Relaxed structures: MgGeN2

In MgGeN2, every N atom was replaced by P, As or Sb. Each began in the structure of MgGeN2, and the atoms and the lattice relaxed within its symmetry.

MgGeN2 (Pna21), relaxed in PBEsol (VASP):
{"group": "Pna2_1", "cell": {"a": 5.533, "b": 6.643, "c": 5.202}, "sites": [["Ge", "4a", 0.0742, 0.1259, 0.0072], ["Mg", "4a", 0.0846, 0.6233, 0.0002], ["N", "4a", 0.0615, 0.1085, 0.3691], ["N", "4a", 0.0988, 0.642, 0.4036]]}

MgGeN2 (Pna21), relaxed in r2SCAN+D3(BJ) (VASP):
{"group": "Pna2_1", "cell": {"a": 5.501, "b": 6.597, "c": 5.168}, "sites": [["Ge", "4a", 0.0744, 0.1259, 0.0074], ["Mg", "4a", 0.0846, 0.6234, 0.9999], ["N", "4a", 0.0617, 0.1083, 0.369], ["N", "4a", 0.0989, 0.6422, 0.4037]]}

MgGeP2 (Pna21), relaxed in r2SCAN (our DFT code):
{"group": "Pna2_1", "cell": {"a": 6.743, "b": 8.11, "c": 6.478}, "sites": [["Ge", "4a", 0.0717, 0.1266, 0.008], ["Mg", "4a", 0.0889, 0.6215, 0.0051], ["P", "4a", 0.0602, 0.1125, 0.3691], ["P", "4a", 0.0989, 0.6391, 0.3977]]}

MgGeP2 (Pna21), relaxed in PBE (our DFT code):
{"group": "Pna2_1", "cell": {"a": 6.806, "b": 8.162, "c": 6.525}, "sites": [["Ge", "4a", 0.072, 0.1266, 0.0079], ["Mg", "4a", 0.0897, 0.6215, 0.0051], ["P", "4a", 0.0608, 0.1135, 0.37], ["P", "4a", 0.0983, 0.6381, 0.397]]}

MgGeAs2 (Pna21), relaxed in r2SCAN (our DFT code):
{"group": "Pna2_1", "cell": {"a": 7.017, "b": 8.38, "c": 6.732}, "sites": [["As", "4a", 0.0616, 0.1153, 0.3712], ["As", "4a", 0.097, 0.636, 0.3951], ["Ge", "4a", 0.0726, 0.1268, 0.0079], ["Mg", "4a", 0.0913, 0.6215, 0.0058]]}

MgGeAs2 (Pna21), relaxed in PBE (our DFT code):
{"group": "Pna2_1", "cell": {"a": 7.106, "b": 8.463, "c": 6.806}, "sites": [["As", "4a", 0.0619, 0.1163, 0.3719], ["As", "4a", 0.0962, 0.635, 0.3945], ["Ge", "4a", 0.0731, 0.1269, 0.0077], ["Mg", "4a", 0.0925, 0.6213, 0.0059]]}

MgGeAs2 (Pna21), relaxed in PBEsol (VASP):
{"group": "Pna2_1", "cell": {"a": 7.023, "b": 8.399, "c": 6.733}, "sites": [["As", "4a", 0.0605, 0.1165, 0.3722], ["As", "4a", 0.096, 0.6356, 0.3944], ["Ge", "4a", 0.073, 0.1269, 0.008], ["Mg", "4a", 0.0924, 0.6205, 0.0054]]}

MgGeAs2 (Pna21), relaxed in r2SCAN+D3(BJ) (VASP):
{"group": "Pna2_1", "cell": {"a": 6.978, "b": 8.334, "c": 6.696}, "sites": [["As", "4a", 0.062, 0.1159, 0.3718], ["As", "4a", 0.0963, 0.6356, 0.3944], ["Ge", "4a", 0.0729, 0.1268, 0.008], ["Mg", "4a", 0.091, 0.6213, 0.0058]]}

MgGeSb2 (Pna21), relaxed in r2SCAN (our DFT code):
{"group": "Pna2_1", "cell": {"a": 7.631, "b": 9.025, "c": 7.319}, "sites": [["Ge", "4a", 0.0722, 0.128, 0.0079], ["Mg", "4a", 0.0913, 0.622, 0.0069], ["Sb", "4a", 0.065, 0.1164, 0.3721], ["Sb", "4a", 0.0978, 0.6332, 0.393]]}

MgGeSb2 (Pna21), relaxed in PBE (our DFT code):
{"group": "Pna2_1", "cell": {"a": 7.717, "b": 9.105, "c": 7.386}, "sites": [["Ge", "4a", 0.0727, 0.128, 0.0077], ["Mg", "4a", 0.0923, 0.6219, 0.0069], ["Sb", "4a", 0.0652, 0.1173, 0.3728], ["Sb", "4a", 0.0971, 0.6323, 0.3925]]}
